Relaxed structures: Cu2AlGaTe4

In Cu2AlGaTe4, every Cu atom was replaced by Li, Na or Ag. Each began in the structure of Cu2AlGaTe4, and the atoms and the lattice relaxed within its symmetry.

Cu2AlGaTe4 (Pc), relaxed in HSE06 (VASP):
{"group": "Pc", "cell": {"a": 7.382, "b": 8.586, "c": 7.384, "beta": 108.94}, "sites": [["Al", "2a", 0.0001, 0.1251, 0.0003], ["Cu", "2a", 0.0003, 0.3753, 0.4995], ["Cu", "2a", 0.4995, 0.1252, 0.5006], ["Ga", "2a", 0.4997, 0.3752, 0.9996], ["Te", "2a", 0.3716, 0.3717, 0.6214], ["Te", "2a", 0.3773, 0.1222, 0.1282], ["Te", "2a", 0.8733, 0.127, 0.6232], ["Te", "2a", 0.8781, 0.3774, 0.1271]]}

Cu2AlGaTe4 (Pc), relaxed in PBEsol (GPAW):
{"group": "Pc", "cell": {"a": 7.322, "b": 8.482, "c": 7.323, "beta": 109.25}, "sites": [["Al", "2a", 0.0004, 0.1253, 0.0006], ["Cu", "2a", 0.0005, 0.3752, 0.4994], ["Cu", "2a", 0.4995, 0.125, 0.5007], ["Ga", "2a", 0.4996, 0.3756, 0.9993], ["Te", "2a", 0.3674, 0.3676, 0.6173], ["Te", "2a", 0.3817, 0.1186, 0.1324], ["Te", "2a", 0.8691, 0.1311, 0.6191], ["Te", "2a", 0.8819, 0.3818, 0.1312]]}

Cu2AlGaTe4 (Pc), relaxed in r2SCAN (VASP):
{"group": "Pc", "cell": {"a": 7.365, "b": 8.545, "c": 7.366, "beta": 109.12}, "sites": [["Al", "2a", 0.0002, 0.1253, 0.0007], ["Cu", "2a", 0.0008, 0.3753, 0.4993], ["Cu", "2a", 0.4993, 0.125, 0.5004], ["Ga", "2a", 0.4996, 0.3755, 0.9994], ["Te", "2a", 0.3693, 0.3693, 0.6191], ["Te", "2a", 0.3794, 0.1204, 0.1304], ["Te", "2a", 0.8712, 0.129, 0.6214], ["Te", "2a", 0.8802, 0.3799, 0.1293]]}

Cu2AlGaTe4 (Pc), relaxed in GAM (VASP):
{"group": "Pc", "cell": {"a": 7.573, "b": 8.822, "c": 7.574, "beta": 108.81}, "sites": [["Al", "2a", 0, 0.1241, 0.0005], ["Cu", "2a", 0.0015, 0.3752, 0.4991], ["Cu", "2a", 0.4987, 0.125, 0.5005], ["Ga", "2a", 0.4999, 0.3742, 0.9996], ["Te", "2a", 0.3727, 0.3723, 0.6218], ["Te", "2a", 0.3735, 0.1223, 0.1274], ["Te", "2a", 0.8749, 0.1248, 0.6259], ["Te", "2a", 0.8789, 0.3747, 0.1252]]}

Li2AlGaTe4 (Pc), relaxed in r2SCAN (VASP):
{"group": "Pc", "cell": {"a": 7.436, "b": 9.02, "c": 7.438, "beta": 105.37}, "sites": [["Al", "2a", 0.001, 0.1256, 0.0002], ["Ga", "2a", 0.4988, 0.3756, 0.9998], ["Li", "2a", 0.504, 0.125, 0.5039], ["Li", "2a", 0.996, 0.3751, 0.4959], ["Te", "2a", 0.3663, 0.1344, 0.1188], ["Te", "2a", 0.3813, 0.3834, 0.6334], ["Te", "2a", 0.8657, 0.3665, 0.1134], ["Te", "2a", 0.8869, 0.1156, 0.6346]]}

Li2AlGaTe4 (Pc), relaxed in GAM (VASP):
{"group": "Pc", "cell": {"a": 7.613, "b": 9.247, "c": 7.613, "beta": 105.17}, "sites": [["Al", "2a", 0.9996, 0.1241, 0.999], ["Ga", "2a", 0.5007, 0.3741, 0.0016], ["Li", "2a", 0.0013, 0.3751, 0.501], ["Li", "2a", 0.4978, 0.1246, 0.4987], ["Te", "2a", 0.1122, 0.113, 0.3613], ["Te", "2a", 0.134, 0.3625, 0.8873], ["Te", "2a", 0.6159, 0.3847, 0.367], ["Te", "2a", 0.6384, 0.1346, 0.8842]]}

Na2AlGaTe4 (Pc), relaxed in PBEsol (GPAW):
{"group": "Pc", "cell": {"a": 7.211, "b": 10.152, "c": 7.214, "beta": 90.51}, "sites": [["Al", "2a", 0.9999, 0.1256, 0.9986], ["Ga", "2a", 0.5002, 0.3758, 0.0012], ["Na", "2a", 0.5005, 0.1244, 0.5023], ["Na", "2a", 0.9993, 0.3745, 0.4976], ["Te", "2a", 0.3462, 0.1532, 0.1009], ["Te", "2a", 0.4002, 0.4021, 0.6538], ["Te", "2a", 0.8494, 0.3487, 0.0949], ["Te", "2a", 0.9042, 0.0977, 0.6506]]}

Na2AlGaTe4 (Pc), relaxed in r2SCAN (VASP):
{"group": "Pc", "cell": {"a": 7.317, "b": 10.134, "c": 7.311, "beta": 93.08}, "sites": [["Al", "2a", 0.9995, 0.1251, 0.0005], ["Ga", "2a", 0.4992, 0.376, 0.0016], ["Na", "2a", 0.0069, 0.3766, 0.4933], ["Na", "2a", 0.4986, 0.1231, 0.5005], ["Te", "2a", 0.0953, 0.0969, 0.3486], ["Te", "2a", 0.1511, 0.3461, 0.9019], ["Te", "2a", 0.5971, 0.4017, 0.3507], ["Te", "2a", 0.6524, 0.1538, 0.9029]]}

Na2AlGaTe4 (Pc), relaxed in GAM (VASP):
{"group": "Pc", "cell": {"a": 7.609, "b": 10.16, "c": 7.609, "beta": 96.06}, "sites": [["Al", "2a", 0.9995, 0.1243, 0.0014], ["Ga", "2a", 0.4994, 0.3744, 0.9993], ["Na", "2a", 0.503, 0.1234, 0.4989], ["Na", "2a", 0.9988, 0.3742, 0.4995], ["Te", "2a", 0.3431, 0.1522, 0.0989], ["Te", "2a", 0.4026, 0.4016, 0.6508], ["Te", "2a", 0.849, 0.3457, 0.0947], ["Te", "2a", 0.9046, 0.0956, 0.6564]]}

Ag2AlGaTe4 (Pc), relaxed in PBEsol (GPAW):
{"group": "Pc", "cell": {"a": 7.508, "b": 8.872, "c": 7.509, "beta": 107.6}, "sites": [["Ag", "2a", 0.0002, 0.3746, 0.4985], ["Ag", "2a", 0.5, 0.1244, 0.5013], ["Al", "2a", 0.0001, 0.1255, 0.0001], ["Ga", "2a", 0.4997, 0.3757, 0.9999], ["Te", "2a", 0.368, 0.1325, 0.1194], ["Te", "2a", 0.381, 0.381, 0.6314], ["Te", "2a", 0.8682, 0.3687, 0.117], ["Te", "2a", 0.8829, 0.1174, 0.6324]]}

Ag2AlGaTe4 (Pc), relaxed in r2SCAN (VASP):
{"group": "Pc", "cell": {"a": 7.542, "b": 9.007, "c": 7.544, "beta": 106.72}, "sites": [["Ag", "2a", 0, 0.3747, 0.4986], ["Ag", "2a", 0.5, 0.1246, 0.5014], ["Al", "2a", 0.0001, 0.1254, 0.0001], ["Ga", "2a", 0.4998, 0.3754, 0.9998], ["Te", "2a", 0.3645, 0.1355, 0.1162], ["Te", "2a", 0.3841, 0.3843, 0.6344], ["Te", "2a", 0.8653, 0.3652, 0.1138], ["Te", "2a", 0.8863, 0.114, 0.6358]]}

Ag2AlGaTe4 (Pc), relaxed in GAM (VASP):
{"group": "Pc", "cell": {"a": 7.75, "b": 9.332, "c": 7.751, "beta": 106.0}, "sites": [["Ag", "2a", 0.5009, 0.1247, 0.5014], ["Ag", "2a", 0.9996, 0.3748, 0.4981], ["Al", "2a", 0.0001, 0.124, 0.0006], ["Ga", "2a", 0.4995, 0.374, 0.9996], ["Te", "2a", 0.3586, 0.1374, 0.1127], ["Te", "2a", 0.3875, 0.3877, 0.6369], ["Te", "2a", 0.8632, 0.3596, 0.1094], ["Te", "2a", 0.8906, 0.1099, 0.6412]]}

Na2AlGaTe4 (Pc), held on the lattice of Cu2AlGaTe4, relaxed in HSE06 (VASP):
{"group": "Pc", "cell": {"a": 7.377, "b": 8.579, "c": 7.378, "beta": 108.95}, "sites": [["Al", "2a", 0.0328, 0.1688, 0.0628], ["Ga", "2a", 0.4723, 0.4253, 0.9805], ["Na", "2a", 0.5667, 0.0799, 0.8912], ["Na", "2a", 0.929, 0.2755, 0.4494], ["Te", "2a", 0.356, 0.3367, 0.6262], ["Te", "2a", 0.3936, 0.2, 0.1847], ["Te", "2a", 0.8502, 0.4205, 0.0805], ["Te", "2a", 0.8992, 0.0544, 0.7247]]}

Na2AlGaTe4 (Pc), held on the lattice of Cu2AlGaTe4, relaxed in PBEsol (GPAW):
{"group": "Pc", "cell": {"a": 7.322, "b": 8.482, "c": 7.323, "beta": 109.25}, "sites": [["Al", "2a", 0.0502, 0.1737, 0.0811], ["Ga", "2a", 0.4647, 0.4321, 0.9727], ["Na", "2a", 0.5806, 0.0914, 0.8917], ["Na", "2a", 0.8839, 0.2661, 0.4274], ["Te", "2a", 0.3337, 0.3321, 0.6174], ["Te", "2a", 0.4158, 0.2049, 0.1997], ["Te", "2a", 0.8506, 0.4259, 0.0722], ["Te", "2a", 0.9206, 0.0578, 0.7378]]}

Na2AlGaTe4 (Pc), held on the lattice of Cu2AlGaTe4, relaxed in r2SCAN (VASP):
{"group": "Pc", "cell": {"a": 7.366, "b": 8.546, "c": 7.366, "beta": 109.13}, "sites": [["Al", "2a", 0.0399, 0.1697, 0.0686], ["Ga", "2a", 0.4691, 0.4251, 0.9828], ["Na", "2a", 0.5771, 0.0891, 0.8903], ["Na", "2a", 0.9096, 0.2724, 0.439], ["Te", "2a", 0.3449, 0.3379, 0.6258], ["Te", "2a", 0.4027, 0.1955, 0.1901], ["Te", "2a", 0.8497, 0.4215, 0.0747], ["Te", "2a", 0.907, 0.0554, 0.7287]]}

Na2AlGaTe4 (Pc), held on the lattice of Cu2AlGaTe4, relaxed in GAM (VASP):
{"group": "Pc", "cell": {"a": 7.574, "b": 8.824, "c": 7.575, "beta": 108.82}, "sites": [["Al", "2a", 0.0156, 0.1548, 0.0507], ["Ga", "2a", 0.4766, 0.4145, 0.9845], ["Na", "2a", 0.5584, 0.0707, 0.8879], ["Na", "2a", 0.9673, 0.3043, 0.4812], ["Te", "2a", 0.37, 0.191, 0.1673], ["Te", "2a", 0.3796, 0.3405, 0.6284], ["Te", "2a", 0.8495, 0.4024, 0.0951], ["Te", "2a", 0.883, 0.067, 0.7048]]}
